Relaxed structures: SnGeSSe

In SnGeSSe, every Sn atom was replaced by Mn, Cu or Pb. Each began in the structure of SnGeSSe, and the atoms and the lattice relaxed within its symmetry.

PbGeSSe (Pm), held on the lattice of SnGeSSe, relaxed in rev-vdW-DF2 (VASP):
{"group": "Pm", "cell": {"a": 4.423, "b": 3.942, "c": 11.075, "beta": 90.26}, "sites": [["Ge", "1a", 0.6232, 0, 0.3639], ["Ge", "1b", 0.1571, 0.5, 0.1216], ["Pb", "1a", 0.8903, 0, 0.8951], ["Pb", "1b", 0.4218, 0.5, 0.6163], ["S", "1a", 0.503, 0, 0.1493], ["S", "1b", 0.449, 0.5, 0.8661], ["Se", "1a", 0.9473, 0, 0.6396], ["Se", "1b", 0.0084, 0.5, 0.348]]}
